Crystal record: Fe2CoNi8 (C2/m)

The starting structure is a calculated one from the Alexandria database (agm005926985).

How was it computed?
PBEsol: plane-wave DFT (VASP), gave the structure
SevenNet-l3i5: machine-learned potential, relaxed for itself
r2SCAN: meta-GGA DFT (VASP), at the PBEsol geometry

Computing times, on virtual CPUs of a shared Intel Xeon server
Method | k-points | One run
PBEsol (VASP) | 9×6×9 | not given
r2SCAN (VASP) | 9×6×9 | not given
SevenNet-l3i5 | n/a | 1.1 s on 1 CPU
PBEsol+DMFT (w2dynamics) | 10×6×10 | 26 min on 16 CPUs
One run is the wall time to compute the 11-atom cell from scratch, at fixed geometry with those k-points, plus any analysis of its bands, orbitals and charges, which differs between methods. DMFT's k-points and times are for primitive cells, which can have fewer atoms, and one run covers its bands and all the iterations of its loop.

The density of states is a broadened average over interpolated bands, and can be 20% or more from the value at the Fermi level itself. The spins were started parallel, and another order may lie lower.

Where are the atoms?
Monoclinic, C2/m (No. 12), with a = 12.532 Å, b = 3.469 Å, c = 5.516 Å, β = 105.4°
Fe 4i (0.6360, 0, 0.181)
Co 2a (0, 0, 0)
Ni 4i (0.0897, 0, 0.452), 4i (0.8189, 0, 0.094), 4i (0.2722, 0, 0.365), 4i (0.4545, 0, 0.270)

What is known of its stability?
At 0 K, SevenNet-l3i5 finds no imaginary vibration in a supercell of 22 atoms.

What does the calculation predict?
Property | Method and value
Formation energy (eV/atom) | PBEsol gives −0.045, SevenNet-l3i5 gives −0.070
Spin moment per atom (μB) | PBEsol gives 1.06, r2SCAN gives 1.16
Volume per atom (Å³) | PBEsol gives 10.51, SevenNet-l3i5 gives 10.88
Bulk modulus (GPa) | SevenNet-l3i5 gives 169
Density of states within 0.4 eV of E_F (states/eV per atom) | PBEsol gives 1.09, r2SCAN gives 0.79

It has no band gap in PBEsol, and the states at the Fermi level are mainly Ni d. Dynamical mean-field theory (PBEsol+DMFT in w2dynamics; U = 7.3 eV and J = 0.88 eV on Co d; U = 6.6 eV and J = 0.82 eV on Fe d; U = 8.5 eV and J = 0.93 eV on Ni d) describes the paramagnet at 600 K. Such results depend on U and J. The paramagnet is a bad metal, in which d electrons of Fe scatter too strongly to form quasiparticles, so it has no mass enhancement. It has unscreened d moments of up to 2.3 μB.